Relaxed structures: Ga2Al2PAs3

In Ga2Al2PAs3, every P atom was replaced by N or Sb. Each began in the structure of Ga2Al2PAs3, and the atoms and the lattice relaxed within its symmetry.

Ga2Al2PAs3 (R3m), relaxed in PBE:
{"group": "R3m", "cell": {"a": 4.014, "c": 39.358}, "sites": [["Al", "3a", 0, 0, 0.0006], ["Al", "3a", 0, 0, 0.2495], ["As", "3a", 0, 0, 0.1865], ["As", "3a", 0, 0, 0.6885], ["As", "3a", 0, 0, 0.9375], ["Ga", "3a", 0, 0, 0.4981], ["Ga", "3a", 0, 0, 0.7518], ["P", "3a", 0, 0, 0.4375]]}

Ga2Al2NAs3 (R3m), unstable to distortion according to a learned potential, relaxed in PBE:
{"group": "R3m", "cell": {"a": 3.873, "c": 38.053}, "sites": [["Al", "3a", 0, 0, 0.753], ["Al", "3a", 0, 0, 0.9972], ["As", "3a", 0, 0, 0.0621], ["As", "3a", 0, 0, 0.3068], ["As", "3a", 0, 0, 0.8177], ["Ga", "3a", 0, 0, 0.2417], ["Ga", "3a", 0, 0, 0.51], ["N", "3a", 0, 0, 0.5614]]}

Ga2Al2SbAs3 (R3m), relaxed in PBE:
{"group": "R3m", "cell": {"a": 4.141, "c": 40.572}, "sites": [["Al", "3a", 0, 0, 0.0012], ["Al", "3a", 0, 0, 0.7486], ["As", "3a", 0, 0, 0.0625], ["As", "3a", 0, 0, 0.3153], ["As", "3a", 0, 0, 0.8098], ["Ga", "3a", 0, 0, 0.254], ["Ga", "3a", 0, 0, 0.4963], ["Sb", "3a", 0, 0, 0.5623]]}
